Relaxed structures: Li2CaY3S6

In Li2CaY3S6, every Ca atom was replaced by Na, Mg or Sr. Each began in the structure of Li2CaY3S6, and the atoms and the lattice relaxed within its symmetry.

Li2CaY3S6 (C2/m), relaxed in r2SCAN-L (VASP):
{"group": "C2/m", "cell": {"a": 6.721, "b": 11.637, "c": 6.73, "beta": 109.43}, "sites": [["Ca", "2a", 0, 0, 0], ["Li", "4g", 0, 0.3364, 0], ["S", "4i", 0.246, 0.5, 0.2509], ["S", "8j", 0.2475, 0.3312, 0.7492], ["Y", "2d", 0, 0.5, 0.5], ["Y", "4h", 0, 0.167, 0.5]]}

Li2CaY3S6 (C2/m), relaxed in r2SCAN+SOC (our DFT code):
{"group": "C2/m", "cell": {"a": 6.753, "b": 11.698, "c": 6.774, "beta": 109.38}, "sites": [["Ca", "2a", 0, 0, 0], ["Li", "4g", 0, 0.3332, 0], ["S", "4i", 0.2473, 0.5, 0.2526], ["S", "8j", 0.2474, 0.3315, 0.748], ["Y", "2d", 0, 0.5, 0.5], ["Y", "4h", 0, 0.167, 0.5]]}

Li2CaY3S6 (C2/m), relaxed in vdW-DF-cx (SIESTA):
{"group": "C2/m", "cell": {"a": 6.697, "b": 11.6, "c": 6.72, "beta": 109.42}, "sites": [["Ca", "2a", 0, 0, 0], ["Li", "4g", 0, 0.3331, 0], ["S", "4i", 0.245, 0.5, 0.2503], ["S", "8j", 0.2473, 0.3308, 0.7495], ["Y", "2d", 0, 0.5, 0.5], ["Y", "4h", 0, 0.1664, 0.5]]}

NaLi2Y3S6 (C2/m), relaxed in r2SCAN (our DFT code):
{"group": "C2/m", "cell": {"a": 6.818, "b": 11.81, "c": 6.724, "beta": 109.75}, "sites": [["Li", "4g", 0, 0.3321, 0], ["Na", "2a", 0, 0, 0], ["S", "4i", 0.2482, 0.5, 0.2585], ["S", "8j", 0.2449, 0.331, 0.742], ["Y", "2d", 0, 0.5, 0.5], ["Y", "4h", 0, 0.1663, 0.5]]}

NaLi2Y3S6 (C2/m), relaxed in r2SCAN-L (VASP):
{"group": "C2/m", "cell": {"a": 6.779, "b": 11.741, "c": 6.667, "beta": 109.82}, "sites": [["Li", "4g", 0, 0.3366, 0], ["Na", "2a", 0, 0, 0], ["S", "4i", 0.2471, 0.5, 0.256], ["S", "8j", 0.2455, 0.331, 0.7438], ["Y", "2d", 0, 0.5, 0.5], ["Y", "4h", 0, 0.1665, 0.5]]}

NaLi2Y3S6 (C2/m), relaxed in r2SCAN+SOC (our DFT code):
{"group": "C2/m", "cell": {"a": 6.818, "b": 11.81, "c": 6.724, "beta": 109.75}, "sites": [["Li", "4g", 0, 0.3321, 0], ["Na", "2a", 0, 0, 0], ["S", "4i", 0.2482, 0.5, 0.2585], ["S", "8j", 0.2449, 0.331, 0.742], ["Y", "2d", 0, 0.5, 0.5], ["Y", "4h", 0, 0.1663, 0.5]]}

NaLi2Y3S6 (C2/m), relaxed in HSE06 (our DFT code):
{"group": "C2/m", "cell": {"a": 6.804, "b": 11.786, "c": 6.718, "beta": 109.72}, "sites": [["Li", "4g", 0, 0.3318, 0], ["Na", "2a", 0, 0, 0], ["S", "4i", 0.2481, 0.5, 0.2592], ["S", "8j", 0.2445, 0.3308, 0.7414], ["Y", "2d", 0, 0.5, 0.5], ["Y", "4h", 0, 0.1662, 0.5]]}

NaLi2Y3S6 (C2/m), relaxed in vdW-DF-cx (SIESTA):
{"group": "C2/m", "cell": {"a": 6.77, "b": 11.724, "c": 6.686, "beta": 109.74}, "sites": [["Li", "4g", 0, 0.3325, 0], ["Na", "2a", 0, 0, 0], ["S", "4i", 0.2468, 0.5, 0.2569], ["S", "8j", 0.245, 0.3306, 0.7431], ["Y", "2d", 0, 0.5, 0.5], ["Y", "4h", 0, 0.166, 0.5]]}

Li2MgY3S6 (C2/m), relaxed in PBEsol (our DFT code):
{"group": "C2/m", "cell": {"a": 6.59, "b": 11.417, "c": 6.505, "beta": 109.67}, "sites": [["Li", "4g", 0, 0.3341, 0], ["Mg", "2a", 0, 0, 0], ["S", "4i", 0.2492, 0, 0.7602], ["S", "8j", 0.2444, 0.1648, 0.2382], ["Y", "2d", 0, 0.5, 0.5], ["Y", "4h", 0, 0.1683, 0.5]]}

Li2MgY3S6 (C2/m), relaxed in r2SCAN+SOC (our DFT code):
{"group": "C2/m", "cell": {"a": 6.665, "b": 11.547, "c": 6.585, "beta": 109.65}, "sites": [["Li", "4g", 0, 0.3344, 0], ["Mg", "2a", 0, 0, 0], ["S", "4i", 0.247, 0, 0.7586], ["S", "8j", 0.2441, 0.164, 0.2398], ["Y", "2d", 0, 0.5, 0.5], ["Y", "4h", 0, 0.1686, 0.5]]}

Li2MgY3S6 (C2/m), relaxed in HSE06 (our DFT code):
{"group": "C2/m", "cell": {"a": 6.644, "b": 11.51, "c": 6.563, "beta": 109.64}, "sites": [["Li", "4g", 0, 0.3344, 0], ["Mg", "2a", 0, 0, 0], ["S", "4i", 0.2474, 0, 0.7589], ["S", "8j", 0.2442, 0.1641, 0.2396], ["Y", "2d", 0, 0.5, 0.5], ["Y", "4h", 0, 0.1684, 0.5]]}

Li2MgY3S6 (C2/m), relaxed in vdW-DF-cx (SIESTA):
{"group": "C2/m", "cell": {"a": 6.624, "b": 11.474, "c": 6.548, "beta": 109.67}, "sites": [["Li", "4g", 0, 0.3341, 0], ["Mg", "2a", 0, 0, 0], ["S", "4i", 0.2496, 0, 0.7592], ["S", "8j", 0.245, 0.1651, 0.2393], ["Y", "2d", 0, 0.5, 0.5], ["Y", "4h", 0, 0.1681, 0.5]]}

SrLi2Y3S6 (C2/m), relaxed in PBEsol (our DFT code):
{"group": "C2/m", "cell": {"a": 6.725, "b": 11.646, "c": 6.862, "beta": 109.13}, "sites": [["Li", "4g", 0, 0.3324, 0], ["S", "4i", 0.2427, 0.5, 0.2582], ["S", "8j", 0.2422, 0.3284, 0.7408], ["Sr", "2a", 0, 0, 0], ["Y", "2d", 0, 0.5, 0.5], ["Y", "4h", 0, 0.1656, 0.5]]}

SrLi2Y3S6 (C2/m), relaxed in r2SCAN+SOC (our DFT code):
{"group": "C2/m", "cell": {"a": 6.812, "b": 11.8, "c": 6.946, "beta": 109.1}, "sites": [["Li", "4g", 0, 0.3322, 0], ["S", "4i", 0.2447, 0.5, 0.2607], ["S", "8j", 0.242, 0.3288, 0.7394], ["Sr", "2a", 0, 0, 0], ["Y", "2d", 0, 0.5, 0.5], ["Y", "4h", 0, 0.1662, 0.5]]}

SrLi2Y3S6 (C2/m), relaxed in HSE06 (our DFT code):
{"group": "C2/m", "cell": {"a": 6.789, "b": 11.76, "c": 6.93, "beta": 109.09}, "sites": [["Li", "4g", 0, 0.3321, 0], ["S", "4i", 0.2442, 0.5, 0.2603], ["S", "8j", 0.2419, 0.3286, 0.7395], ["Sr", "2a", 0, 0, 0], ["Y", "2d", 0, 0.5, 0.5], ["Y", "4h", 0, 0.1659, 0.5]]}

SrLi2Y3S6 (C2/m), relaxed in vdW-DF-cx (SIESTA):
{"group": "C2/m", "cell": {"a": 6.753, "b": 11.697, "c": 6.894, "beta": 109.13}, "sites": [["Li", "4g", 0, 0.3323, 0], ["S", "4i", 0.2421, 0.5, 0.2581], ["S", "8j", 0.2418, 0.3281, 0.7407], ["Sr", "2a", 0, 0, 0], ["Y", "2d", 0, 0.5, 0.5], ["Y", "4h", 0, 0.1653, 0.5]]}
